Computed properties of Ca3PbF8 (P4/mmm)

The starting structure is that of CaF2 (Fm-3m), with 1/4 of the Ca replaced by Pb in one ordered arrangement.

We optimised the atoms and lattice with plane-wave PBE in our DFT code, keeping the symmetry. We then ran the hybrid HSE06@PBE (GPAW) on the result. For comparison we relaxed it with the machine-learned potential PET-MAD-S 1.6 and r2SCAN (our DFT code).

Computing times, on virtual CPUs of a shared Intel Xeon (Granite Rapids) server
Method | k-points | One run
PBE (our DFT code) | 6×6×2 | 13 s on 1 CPU
r2SCAN (our DFT code) | 6×6×2 | 20 s on 1 CPU
HSE06@PBE (GPAW) | 4×4×1 | not given
PET-MAD-S 1.6 | n/a | under 1 s on 1 CPU
One run is the wall time to compute the 12-atom cell from scratch, at fixed geometry with those k-points, plus any analysis of its bands, orbitals and charges, which differs between methods.

Spin-orbit coupling is left out of the properties listed below, though the crystal holds Pb.

Band gap (eV): PBE gives 4.71, HSE06@PBE gives 6.05, r2SCAN gives 5.02
Formation energy (eV/atom): PBE gives −3.520, PET-MAD-S 1.6 gives −3.836, r2SCAN gives −3.809
Volume per atom (Å³): PBE gives 14.93, PET-MAD-S 1.6 gives 14.44, r2SCAN gives 14.34
Mean static permittivity: PBE gives 12.1
Bulk modulus (GPa): PBE gives 74, PET-MAD-S 1.6 gives 81
Harmonic-mean electron mass (m_e): PBE gives 1.391, r2SCAN gives 1.290

In PBE the gap is nearly direct; the valence edge is mainly F p and Pb s; the conduction edge is mainly Pb p and F p.

At 0 K, PBE finds no imaginary vibration at the zone centre.

The crystal is tetragonal (P4/mmm). Its primitive cell in extended XYZ format, in Å:
12
Lattice="2.8049 0 2.8049 2.8049 0 -2.8049 0 11.3865 0" pbc="T T T"
F 1.402 4.328 -1.402
F 1.402 7.059 -1.402
F 1.402 1.599 1.402
F 1.402 4.328 1.402
F 1.402 9.787 -1.402
F 1.402 1.599 -1.402
F 1.402 7.059 1.402
F 1.402 9.787 1.402
Ca 0 8.421 0
Ca 2.805 5.693 0
Ca 0 2.965 0
Pb 2.805 0 0

Ca has 8 F at 2.41 Å; Pb has 8 F at 2.55 Å.